Relaxed structures: WIr3

In WIr3, one Ir atom in 18 was replaced by Cu, Ag or Pt. All runs used one cell of 24 atoms, in which the atoms and the lattice relaxed.

Cu substituting for Ir in WIr3 (P63/mmc), 1 in 18, relaxed in r2SCAN:
24
Lattice="5.5009 0 -4.3936 2.7496 -4.7575 4.3925 -2.7496 -4.7575 -4.3925" pbc="T T T"
Ir 1.374 -5.553 -5.49
Ir 4.128 -5.553 -5.493
Ir 2.751 -3.183 -5.491
Ir 4.137 -8.71 -3.281
W 0 -6.329 -3.295
Ir 2.764 -6.339 -3.288
W 5.518 -6.341 -3.297
Ir 4.114 -3.952 -3.309
Ir -1.389 -3.941 -3.283
Ir 1.39 -3.941 -3.306
W 2.733 -1.584 -3.293
Ir 5.488 -1.582 -3.302
Ir 0.004 -7.948 -1.112
W 2.746 -7.916 -1.104
Ir 1.384 -5.57 -1.101
Ir 4.126 -5.572 -1.103
Ir 6.875 -5.572 -1.095
W 0.004 -3.158 -1.093
Ir 2.746 -3.191 -1.085
W 5.5 -3.177 -1.099
Ir 1.366 -0.813 -1.096
Cu 2.75 -6.338 1.098
Ir 1.376 -3.958 1.098
Ir 4.124 -3.958 1.098

Cu substituting for Ir in WIr3 (P63/mmc), 1 in 18, relaxed in PBEsol:
24
Lattice="5.4804 0 -4.3791 2.7394 -4.7418 4.378 -2.7394 -4.7418 -4.378" pbc="T T T"
Ir 1.37 -5.534 -5.472
Ir 4.111 -5.534 -5.474
Ir 2.741 -3.17 -5.473
Ir 4.121 -8.683 -3.271
W 0 -6.309 -3.284
Ir 2.752 -6.32 -3.277
W 5.497 -6.32 -3.287
Ir -1.384 -3.933 -3.273
Ir 1.384 -3.933 -3.295
Ir 4.099 -3.941 -3.298
W 2.723 -1.578 -3.282
Ir 5.468 -1.578 -3.292
Ir 0.004 -7.92 -1.107
W 2.736 -7.89 -1.099
Ir 4.109 -5.55 -1.1
Ir 6.851 -5.55 -1.091
Ir 1.38 -5.549 -1.098
Ir 2.736 -3.179 -1.082
W 5.48 -3.167 -1.095
W 0.004 -3.148 -1.091
Ir 1.36 -0.807 -1.092
Cu 2.74 -6.318 1.094
Ir 1.372 -3.946 1.094
Ir 4.107 -3.946 1.095

Cu substituting for Ir in WIr3 (P63/mmc), 1 in 18, relaxed in HSE06:
24
Lattice="5.478 0 -4.3741 2.7379 -4.7393 4.3727 -2.7379 -4.7393 -4.3727" pbc="T T T"
Ir 1.37 -5.532 -5.464
Ir 4.109 -5.532 -5.47
Ir 2.74 -3.172 -5.467
Ir 4.124 -8.673 -3.264
W 0.001 -6.302 -3.28
Ir 2.756 -6.316 -3.271
W 5.497 -6.317 -3.283
Ir -1.39 -3.927 -3.265
Ir 1.391 -3.927 -3.295
Ir 4.093 -3.933 -3.297
W 2.72 -1.577 -3.278
Ir 5.461 -1.576 -3.29
Ir 0.007 -7.921 -1.108
W 2.733 -7.883 -1.099
Ir 1.378 -5.551 -1.103
Ir 4.113 -5.553 -1.106
Ir 6.842 -5.553 -1.082
Ir 2.732 -3.181 -1.079
W 5.477 -3.166 -1.094
W 0.006 -3.144 -1.088
Ir 1.361 -0.811 -1.084
Cu 2.738 -6.311 1.093
Ir 1.366 -3.941 1.092
Ir 4.111 -3.941 1.094

Ag substituting for Ir in WIr3 (P63/mmc), 1 in 18, relaxed in r2SCAN:
24
Lattice="5.5252 0 -4.4133 2.7617 -4.7719 4.4122 -2.7617 -4.7719 -4.4122" pbc="T T T"
Ir 1.386 -5.573 -5.514
Ir 4.14 -5.573 -5.518
Ir 2.763 -3.186 -5.516
Ir 4.16 -8.733 -3.295
W 0 -6.35 -3.309
Ir 2.776 -6.359 -3.303
W 5.506 -6.357 -3.316
Ir -1.41 -3.975 -3.292
Ir 1.411 -3.975 -3.327
Ir 4.128 -3.961 -3.325
W 2.782 -1.585 -3.304
Ir 5.512 -1.587 -3.317
Ir 0.009 -7.974 -1.111
W 2.756 -7.969 -1.141
Ir 1.368 -5.574 -1.141
Ir 4.163 -5.575 -1.141
Ir 6.886 -5.575 -1.066
W 0.007 -3.197 -1.066
Ir 2.754 -3.202 -1.095
W 5.525 -3.189 -1.104
Ir 1.394 -0.802 -1.066
Ag 2.762 -6.358 1.103
Ir 1.366 -3.949 1.108
Ir 4.158 -3.949 1.098

Ag substituting for Ir in WIr3 (P63/mmc), 1 in 18, relaxed in PBEsol:
24
Lattice="5.5037 0 -4.3978 2.7511 -4.7553 4.3968 -2.7511 -4.7553 -4.3968" pbc="T T T"
Ir 1.381 -5.552 -5.496
Ir 4.124 -5.552 -5.498
Ir 2.752 -3.174 -5.497
Ir 4.143 -8.705 -3.284
W 0 -6.329 -3.298
Ir 2.763 -6.337 -3.292
W 5.486 -6.335 -3.305
Ir -1.403 -3.964 -3.282
Ir 1.404 -3.964 -3.313
Ir 4.113 -3.949 -3.313
W 2.769 -1.58 -3.292
Ir 5.492 -1.582 -3.305
Ir 0.008 -7.945 -1.107
W 2.746 -7.939 -1.134
Ir 1.365 -5.552 -1.134
Ir 4.145 -5.553 -1.135
Ir 6.862 -5.553 -1.065
W 0.006 -3.184 -1.065
Ir 2.744 -3.189 -1.092
W 5.503 -3.177 -1.1
Ir 1.387 -0.797 -1.065
Ag 2.751 -6.338 1.099
Ir 1.364 -3.938 1.103
Ir 4.139 -3.938 1.095

Ag substituting for Ir in WIr3 (P63/mmc), 1 in 18, relaxed in HSE06:
24
Lattice="5.5023 0 -4.3932 2.75 -4.7527 4.3917 -2.75 -4.7527 -4.3917" pbc="T T T"
Ir 1.382 -5.551 -5.488
Ir 4.121 -5.551 -5.493
Ir 2.752 -3.174 -5.491
Ir 4.145 -8.694 -3.278
W 0.001 -6.322 -3.294
Ir 2.768 -6.333 -3.284
W 5.484 -6.33 -3.301
Ir -1.411 -3.959 -3.276
Ir 1.412 -3.959 -3.313
Ir 4.108 -3.941 -3.312
W 2.769 -1.577 -3.289
Ir 5.486 -1.58 -3.305
Ir 0.012 -7.945 -1.106
W 2.743 -7.937 -1.136
Ir 1.363 -5.552 -1.141
Ir 4.15 -5.554 -1.142
Ir 6.853 -5.554 -1.056
W 0.008 -3.184 -1.061
Ir 2.739 -3.192 -1.09
W 5.502 -3.178 -1.099
Ir 1.389 -0.799 -1.056
Ag 2.751 -6.332 1.098
Ir 1.356 -3.933 1.101
Ir 4.145 -3.933 1.094

Pt substituting for Ir in WIr3 (P63/mmc), 1 in 18, relaxed in r2SCAN:
24
Lattice="5.5162 0 -4.4062 2.758 -4.7677 4.406 -2.758 -4.7677 -4.406" pbc="T T T"
Ir 1.381 -5.565 -5.509
Ir 4.135 -5.565 -5.507
Ir 2.758 -3.183 -5.508
Ir 4.145 -8.736 -3.298
W 0 -6.351 -3.305
Ir 2.758 -6.354 -3.304
W 5.506 -6.352 -3.307
Ir -1.394 -3.978 -3.297
Ir 1.394 -3.978 -3.312
Ir 4.129 -3.968 -3.312
W 2.769 -1.584 -3.302
Ir 5.516 -1.586 -3.306
Ir 0.004 -7.957 -1.106
W 2.756 -7.955 -1.119
Ir 1.372 -5.558 -1.119
Ir 4.143 -5.559 -1.12
Ir 6.889 -5.559 -1.083
W 0.002 -3.187 -1.084
Ir 2.754 -3.189 -1.097
W 5.516 -3.179 -1.102
Ir 1.386 -0.79 -1.084
Pt 2.758 -6.364 1.101
Ir 1.376 -3.963 1.104
Ir 4.14 -3.963 1.099

Pt substituting for Ir in WIr3 (P63/mmc), 1 in 18, relaxed in PBEsol:
24
Lattice="5.4959 0 -4.3909 2.7479 -4.7521 4.3908 -2.7479 -4.7521 -4.3908" pbc="T T T"
Ir 1.377 -5.546 -5.489
Ir 4.119 -5.546 -5.488
Ir 2.748 -3.172 -5.489
Ir 4.13 -8.709 -3.287
W 0 -6.33 -3.293
Ir 2.748 -6.334 -3.292
W 5.486 -6.331 -3.295
Ir -1.389 -3.966 -3.287
Ir 1.389 -3.966 -3.3
Ir 4.114 -3.957 -3.299
W 2.758 -1.579 -3.291
Ir 5.496 -1.582 -3.294
Ir 0.003 -7.929 -1.102
W 2.746 -7.929 -1.114
Ir 1.37 -5.539 -1.114
Ir 4.125 -5.54 -1.115
Ir 6.866 -5.54 -1.081
W 0.002 -3.177 -1.081
Ir 2.744 -3.177 -1.094
W 5.496 -3.17 -1.098
Ir 1.378 -0.787 -1.082
Pt 2.748 -6.344 1.098
Ir 1.372 -3.951 1.1
Ir 4.123 -3.951 1.096

Pt substituting for Ir in WIr3 (P63/mmc), 1 in 18, relaxed in HSE06:
24
Lattice="5.4923 0 -4.386 2.7456 -4.7469 4.3853 -2.7456 -4.7469 -4.3853" pbc="T T T"
Ir 1.376 -5.542 -5.483
Ir 4.117 -5.542 -5.481
Ir 2.746 -3.17 -5.482
Ir 4.129 -8.696 -3.28
W 0 -6.322 -3.289
Ir 2.745 -6.326 -3.286
W 5.483 -6.322 -3.292
Ir -1.393 -3.96 -3.28
Ir 1.393 -3.96 -3.298
Ir 4.11 -3.949 -3.299
W 2.755 -1.575 -3.287
Ir 5.493 -1.579 -3.293
Ir 0.005 -7.925 -1.104
W 2.743 -7.921 -1.114
Ir 1.365 -5.532 -1.118
Ir 4.127 -5.534 -1.12
Ir 6.857 -5.534 -1.073
W 0.003 -3.174 -1.079
Ir 2.741 -3.178 -1.089
W 5.492 -3.166 -1.097
Ir 1.381 -0.785 -1.075
Pt 2.746 -6.342 1.096
Ir 1.369 -3.946 1.099
Ir 4.122 -3.946 1.094
